Relaxed structures: Sc3GaCN

In Sc3GaCN, one Ga atom in 6 was replaced by Zn, Ge or Cd. All runs used one cell of 36 atoms, in which the atoms and the lattice relaxed.

Sc3GaCN (P-3m1), relaxed in r2SCAN+D3(BJ) (doubtful: the k-mesh, or the interpolation on it, may be too coarse):
{"group": "P-3m1", "cell": {"a": 3.229, "c": 19.667}, "sites": [["C", "2d", "1/3", "2/3", 0.5727], ["Ga", "2c", 0, 0, 0.2436], ["N", "2d", "1/3", "2/3", 0.9331], ["Sc", "1a", 0, 0, 0], ["Sc", "1b", 0, 0, 0.5], ["Sc", "2d", "1/3", "2/3", 0.1272], ["Sc", "2d", "1/3", "2/3", 0.367]]}

Sc3GaCN (P-3m1), relaxed in HSEsol (doubtful: the k-mesh, or the interpolation on it, may be too coarse):
{"group": "P-3m1", "cell": {"a": 3.215, "c": 19.694}, "sites": [["C", "2d", "1/3", "2/3", 0.5722], ["Ga", "2c", 0, 0, 0.2438], ["N", "2d", "1/3", "2/3", 0.9337], ["Sc", "1a", 0, 0, 0], ["Sc", "1b", 0, 0, 0.5], ["Sc", "2d", "1/3", "2/3", 0.1264], ["Sc", "2d", "1/3", "2/3", 0.3684]]}

Zn substituting for Ga in Sc3GaCN (P-3m1), 1 in 6, relaxed in r2SCAN (doubtful: the k-mesh, or the interpolation on it, may be too coarse):
{"group": "P31m", "cell": {"a": 5.628, "c": 19.811}, "sites": [["C", "3c", 0, 0.3334, 0.5731], ["C", "3c", 0, 0.6687, 0.4276], ["Ga", "1a", 0, 0, 0.7564], ["Ga", "2b", "1/3", "2/3", 0.2433], ["Ga", "2b", "1/3", "2/3", 0.7565], ["N", "3c", 0, 0.3332, 0.933], ["N", "3c", 0, 0.6661, 0.0663], ["Sc", "1a", 0, 0, 0.5007], ["Sc", "1a", 0, 0, 0.9996], ["Sc", "2b", "1/3", "2/3", 0.5013], ["Sc", "2b", "1/3", "2/3", 0.9993], ["Sc", "3c", 0, 0.3359, 0.1256], ["Sc", "3c", 0, 0.3403, 0.3707], ["Sc", "3c", 0, 0.6668, 0.8731], ["Sc", "3c", 0, 0.6669, 0.6325], ["Zn", "1a", 0, 0, 0.2367]]}

Zn substituting for Ga in Sc3GaCN (P-3m1), 1 in 6, relaxed in PBEsol (doubtful: the k-mesh, or the interpolation on it, may be too coarse):
{"group": "P31m", "cell": {"a": 5.572, "c": 19.71}, "sites": [["C", "3c", 0, 0.3314, 0.572], ["C", "3c", 0, 0.6666, 0.4274], ["Ga", "1a", 0, 0, 0.2436], ["Ga", "2b", "1/3", "2/3", 0.2435], ["Ga", "2b", "1/3", "2/3", 0.7567], ["N", "3c", 0, 0.3337, 0.9334], ["N", "3c", 0, 0.6667, 0.0673], ["Sc", "1a", 0, 0, 0.0003], ["Sc", "1a", 0, 0, 0.4994], ["Sc", "2b", "1/3", "2/3", 0.0006], ["Sc", "2b", "1/3", "2/3", 0.4989], ["Sc", "3c", 0, 0.3332, 0.3675], ["Sc", "3c", 0, 0.3332, 0.126], ["Sc", "3c", 0, 0.6605, 0.6299], ["Sc", "3c", 0, 0.6641, 0.8751], ["Zn", "1a", 0, 0, 0.7617]]}

Zn substituting for Ga in Sc3GaCN (P-3m1), 1 in 6, relaxed in r2SCAN+D3(BJ) (doubtful: the k-mesh, or the interpolation on it, may be too coarse):
{"group": "P31m", "cell": {"a": 5.599, "c": 19.688}, "sites": [["C", "3c", 0, 0.3334, 0.573], ["C", "3c", 0, 0.6686, 0.4273], ["Ga", "1a", 0, 0, 0.7564], ["Ga", "2b", "1/3", "2/3", 0.2435], ["Ga", "2b", "1/3", "2/3", 0.7564], ["N", "3c", 0, 0.3332, 0.933], ["N", "3c", 0, 0.6662, 0.0667], ["Sc", "1a", 0, 0, 0.5004], ["Sc", "1a", 0, 0, 0.9998], ["Sc", "2b", "1/3", "2/3", 0.501], ["Sc", "2b", "1/3", "2/3", 0.9995], ["Sc", "3c", 0, 0.3359, 0.1263], ["Sc", "3c", 0, 0.34, 0.3696], ["Sc", "3c", 0, 0.6668, 0.8728], ["Sc", "3c", 0, 0.6668, 0.633], ["Zn", "1a", 0, 0, 0.2374]]}

Zn substituting for Ga in Sc3GaCN (P-3m1), 1 in 6, relaxed in HSE06 (doubtful: the k-mesh, or the interpolation on it, may be too coarse):
{"group": "P31m", "cell": {"a": 5.625, "c": 19.934}, "sites": [["C", "3c", 0, 0.3309, 0.5715], ["C", "3c", 0, 0.6666, 0.4269], ["Ga", "1a", 0, 0, 0.2437], ["Ga", "2b", "1/3", "2/3", 0.2437], ["Ga", "2b", "1/3", "2/3", 0.7565], ["N", "3c", 0, 0.3339, 0.9347], ["N", "3c", 0, 0.6669, 0.0666], ["Sc", "1a", 0, 0, 0.0009], ["Sc", "1a", 0, 0, 0.4988], ["Sc", "2b", "1/3", "2/3", 0.0012], ["Sc", "2b", "1/3", "2/3", 0.4981], ["Sc", "3c", 0, 0.3331, 0.369], ["Sc", "3c", 0, 0.3333, 0.1265], ["Sc", "3c", 0, 0.6593, 0.6264], ["Sc", "3c", 0, 0.6638, 0.8759], ["Zn", "1a", 0, 0, 0.7651]]}

Zn substituting for Ga in Sc3GaCN (P-3m1), 1 in 6, relaxed in HSEsol (doubtful: the k-mesh, or the interpolation on it, may be too coarse):
{"group": "P31m", "cell": {"a": 5.579, "c": 19.757}, "sites": [["C", "3c", 0, 0.3333, 0.4269], ["C", "3c", 0, 0.6692, 0.5716], ["Ga", "1a", 0, 0, 0.2437], ["Ga", "2b", "1/3", "2/3", 0.2436], ["Ga", "2b", "1/3", "2/3", 0.7566], ["N", "3c", 0, 0.3331, 0.0668], ["N", "3c", 0, 0.6662, 0.9344], ["Sc", "1a", 0, 0, 0.0008], ["Sc", "1a", 0, 0, 0.499], ["Sc", "2b", "1/3", "2/3", 0.0011], ["Sc", "2b", "1/3", "2/3", 0.4983], ["Sc", "3c", 0, 0.3361, 0.8755], ["Sc", "3c", 0, 0.3407, 0.6275], ["Sc", "3c", 0, 0.6667, 0.1266], ["Sc", "3c", 0, 0.6668, 0.3681], ["Zn", "1a", 0, 0, 0.7646]]}

Ge substituting for Ga in Sc3GaCN (P-3m1), 1 in 6, relaxed in r2SCAN (doubtful: the k-mesh, or the interpolation on it, may be too coarse):
{"group": "P31m", "cell": {"a": 5.621, "c": 19.718}, "sites": [["C", "3c", 0, 0.3336, 0.5737], ["C", "3c", 0, 0.6665, 0.4279], ["Ga", "1a", 0, 0, 0.2436], ["Ga", "2b", "1/3", "2/3", 0.2435], ["Ga", "2b", "1/3", "2/3", 0.7566], ["Ge", "1a", 0, 0, 0.7561], ["N", "3c", 0, 0.3322, 0.9319], ["N", "3c", 0, 0.6664, 0.066], ["Sc", "1a", 0, 0, 0.5008], ["Sc", "1a", 0, 0, 0.9994], ["Sc", "2b", "1/3", "2/3", 0.5006], ["Sc", "2b", "1/3", "2/3", 0.9997], ["Sc", "3c", 0, 0.3332, 0.1265], ["Sc", "3c", 0, 0.3333, 0.3681], ["Sc", "3c", 0, 0.6657, 0.8727], ["Sc", "3c", 0, 0.6663, 0.633]]}

Ge substituting for Ga in Sc3GaCN (P-3m1), 1 in 6, relaxed in PBEsol (doubtful: the k-mesh, or the interpolation on it, may be too coarse):
{"group": "P31m", "cell": {"a": 5.565, "c": 19.625}, "sites": [["C", "3c", 0, 0.3335, 0.5732], ["C", "3c", 0, 0.6666, 0.4284], ["Ga", "1a", 0, 0, 0.2436], ["Ga", "2b", "1/3", "2/3", 0.2436], ["Ga", "2b", "1/3", "2/3", 0.7565], ["Ge", "1a", 0, 0, 0.7557], ["N", "3c", 0, 0.3325, 0.9319], ["N", "3c", 0, 0.6664, 0.0664], ["Sc", "1a", 0, 0, 0.5008], ["Sc", "1a", 0, 0, 0.9993], ["Sc", "2b", "1/3", "2/3", 0.5007], ["Sc", "2b", "1/3", "2/3", 0.9994], ["Sc", "3c", 0, 0.3332, 0.1255], ["Sc", "3c", 0, 0.3333, 0.368], ["Sc", "3c", 0, 0.6663, 0.8733], ["Sc", "3c", 0, 0.6665, 0.6333]]}

Ge substituting for Ga in Sc3GaCN (P-3m1), 1 in 6, relaxed in r2SCAN+D3(BJ) (doubtful: the k-mesh, or the interpolation on it, may be too coarse):
{"group": "P31m", "cell": {"a": 5.593, "c": 19.613}, "sites": [["C", "3c", 0, 0.3335, 0.4278], ["C", "3c", 0, 0.6664, 0.5738], ["Ga", "1a", 0, 0, 0.2436], ["Ga", "2b", "1/3", "2/3", 0.2436], ["Ga", "2b", "1/3", "2/3", 0.7564], ["Ge", "1a", 0, 0, 0.756], ["N", "3c", 0, 0.3336, 0.0662], ["N", "3c", 0, 0.6677, 0.9319], ["Sc", "1a", 0, 0, 0.5007], ["Sc", "1a", 0, 0, 0.9994], ["Sc", "2b", "1/3", "2/3", 0.5006], ["Sc", "2b", "1/3", "2/3", 0.9996], ["Sc", "3c", 0, 0.3336, 0.6336], ["Sc", "3c", 0, 0.3342, 0.8723], ["Sc", "3c", 0, 0.6667, 0.3675], ["Sc", "3c", 0, 0.6668, 0.1269]]}

Ge substituting for Ga in Sc3GaCN (P-3m1), 1 in 6, relaxed in HSE06 (doubtful: the k-mesh, or the interpolation on it, may be too coarse):
{"group": "P31m", "cell": {"a": 5.614, "c": 19.798}, "sites": [["C", "3c", 0, 0.3336, 0.4266], ["C", "3c", 0, 0.6664, 0.5716], ["Ga", "1a", 0, 0, 0.7562], ["Ga", "2b", "1/3", "2/3", 0.2438], ["Ga", "2b", "1/3", "2/3", 0.7562], ["Ge", "1a", 0, 0, 0.2438], ["N", "3c", 0, 0.3322, 0.0677], ["N", "3c", 0, 0.6663, 0.9347], ["Sc", "1a", 0, 0, 0.0005], ["Sc", "1a", 0, 0, 0.4991], ["Sc", "2b", "1/3", "2/3", 0.0003], ["Sc", "2b", "1/3", "2/3", 0.4993], ["Sc", "3c", 0, 0.3332, 0.8741], ["Sc", "3c", 0, 0.3333, 0.6303], ["Sc", "3c", 0, 0.6655, 0.1268], ["Sc", "3c", 0, 0.6661, 0.3686]]}

Ge substituting for Ga in Sc3GaCN (P-3m1), 1 in 6, relaxed in HSEsol (doubtful: the k-mesh, or the interpolation on it, may be too coarse):
{"group": "P31m", "cell": {"a": 5.569, "c": 19.633}, "sites": [["C", "3c", 0, 0.3336, 0.4284], ["C", "3c", 0, 0.6664, 0.5734], ["Ga", "1a", 0, 0, 0.2438], ["Ga", "2b", "1/3", "2/3", 0.2438], ["Ga", "2b", "1/3", "2/3", 0.7563], ["Ge", "1a", 0, 0, 0.756], ["N", "3c", 0, 0.3337, 0.0656], ["N", "3c", 0, 0.6677, 0.9322], ["Sc", "1a", 0, 0, 0.5008], ["Sc", "1a", 0, 0, 0.9994], ["Sc", "2b", "1/3", "2/3", 0.5007], ["Sc", "2b", "1/3", "2/3", 0.9997], ["Sc", "3c", 0, 0.3339, 0.6323], ["Sc", "3c", 0, 0.3343, 0.873], ["Sc", "3c", 0, 0.6667, 0.3688], ["Sc", "3c", 0, 0.6668, 0.126]]}

Cd substituting for Ga in Sc3GaCN (P-3m1), 1 in 6, relaxed in r2SCAN (doubtful: the k-mesh, or the interpolation on it, may be too coarse):
{"group": "P31m", "cell": {"a": 5.635, "c": 19.927}, "sites": [["C", "3c", 0, 0.3333, 0.4258], ["C", "3c", 0, 0.6691, 0.5706], ["Cd", "1a", 0, 0, 0.7592], ["Ga", "1a", 0, 0, 0.2437], ["Ga", "2b", "1/3", "2/3", 0.2436], ["Ga", "2b", "1/3", "2/3", 0.7572], ["N", "3c", 0, 0.3333, 0.0681], ["N", "3c", 0, 0.6665, 0.9354], ["Sc", "1a", 0, 0, 0.0022], ["Sc", "1a", 0, 0, 0.4977], ["Sc", "2b", "1/3", "2/3", 0.0028], ["Sc", "2b", "1/3", "2/3", 0.497], ["Sc", "3c", 0, 0.3385, 0.8774], ["Sc", "3c", 0, 0.3415, 0.6266], ["Sc", "3c", 0, 0.6668, 0.1279], ["Sc", "3c", 0, 0.6668, 0.3669]]}

Cd substituting for Ga in Sc3GaCN (P-3m1), 1 in 6, relaxed in PBEsol (doubtful: the k-mesh, or the interpolation on it, may be too coarse):
{"group": "P31m", "cell": {"a": 5.578, "c": 19.829}, "sites": [["C", "3c", 0, 0.3311, 0.5701], ["C", "3c", 0, 0.6667, 0.4263], ["Cd", "1a", 0, 0, 0.7582], ["Ga", "1a", 0, 0, 0.2436], ["Ga", "2b", "1/3", "2/3", 0.2436], ["Ga", "2b", "1/3", "2/3", 0.7572], ["N", "3c", 0, 0.3332, 0.9352], ["N", "3c", 0, 0.6666, 0.0684], ["Sc", "1a", 0, 0, 0.0021], ["Sc", "1a", 0, 0, 0.4978], ["Sc", "2b", "1/3", "2/3", 0.0026], ["Sc", "2b", "1/3", "2/3", 0.4973], ["Sc", "3c", 0, 0.3332, 0.1269], ["Sc", "3c", 0, 0.3333, 0.3669], ["Sc", "3c", 0, 0.6596, 0.6272], ["Sc", "3c", 0, 0.6619, 0.878]]}

Cd substituting for Ga in Sc3GaCN (P-3m1), 1 in 6, relaxed in r2SCAN+D3(BJ) (doubtful: the k-mesh, or the interpolation on it, may be too coarse):
{"group": "P31m", "cell": {"a": 5.606, "c": 19.803}, "sites": [["C", "3c", 0, 0.3333, 0.4259], ["C", "3c", 0, 0.6692, 0.5709], ["Cd", "1a", 0, 0, 0.7586], ["Ga", "1a", 0, 0, 0.2437], ["Ga", "2b", "1/3", "2/3", 0.2437], ["Ga", "2b", "1/3", "2/3", 0.757], ["N", "3c", 0, 0.3333, 0.0681], ["N", "3c", 0, 0.6665, 0.9351], ["Sc", "1a", 0, 0, 0.0019], ["Sc", "1a", 0, 0, 0.498], ["Sc", "2b", "1/3", "2/3", 0.0025], ["Sc", "2b", "1/3", "2/3", 0.4973], ["Sc", "3c", 0, 0.3385, 0.8767], ["Sc", "3c", 0, 0.3416, 0.6276], ["Sc", "3c", 0, 0.6668, 0.3664], ["Sc", "3c", 0, 0.6668, 0.1281]]}

Cd substituting for Ga in Sc3GaCN (P-3m1), 1 in 6, relaxed in HSE06 (doubtful: the k-mesh, or the interpolation on it, may be too coarse):
{"group": "P31m", "cell": {"a": 5.632, "c": 20.038}, "sites": [["C", "3c", 0, 0.3334, 0.426], ["C", "3c", 0, 0.6693, 0.5699], ["Cd", "1a", 0, 0, 0.7604], ["Ga", "1a", 0, 0, 0.2438], ["Ga", "2b", "1/3", "2/3", 0.2438], ["Ga", "2b", "1/3", "2/3", 0.7572], ["N", "3c", 0, 0.3331, 0.0676], ["N", "3c", 0, 0.6662, 0.9362], ["Sc", "1a", 0, 0, 0.0024], ["Sc", "1a", 0, 0, 0.4975], ["Sc", "2b", "1/3", "2/3", 0.003], ["Sc", "2b", "1/3", "2/3", 0.4967], ["Sc", "3c", 0, 0.3381, 0.8784], ["Sc", "3c", 0, 0.3413, 0.6241], ["Sc", "3c", 0, 0.6667, 0.1273], ["Sc", "3c", 0, 0.6669, 0.3686]]}

Cd substituting for Ga in Sc3GaCN (P-3m1), 1 in 6, relaxed in HSEsol (doubtful: the k-mesh, or the interpolation on it, may be too coarse):
{"group": "P31m", "cell": {"a": 5.585, "c": 19.859}, "sites": [["C", "3c", 0, 0.3332, 0.574], ["C", "3c", 0, 0.6693, 0.4299], ["Cd", "1a", 0, 0, 0.2399], ["Ga", "1a", 0, 0, 0.7562], ["Ga", "2b", "1/3", "2/3", 0.2428], ["Ga", "2b", "1/3", "2/3", 0.7562], ["N", "3c", 0, 0.3332, 0.9322], ["N", "3c", 0, 0.6663, 0.0641], ["Sc", "1a", 0, 0, 0.5024], ["Sc", "1a", 0, 0, 0.9977], ["Sc", "2b", "1/3", "2/3", 0.5031], ["Sc", "2b", "1/3", "2/3", 0.9972], ["Sc", "3c", 0, 0.338, 0.1219], ["Sc", "3c", 0, 0.3412, 0.3748], ["Sc", "3c", 0, 0.6667, 0.8726], ["Sc", "3c", 0, 0.6668, 0.6323]]}
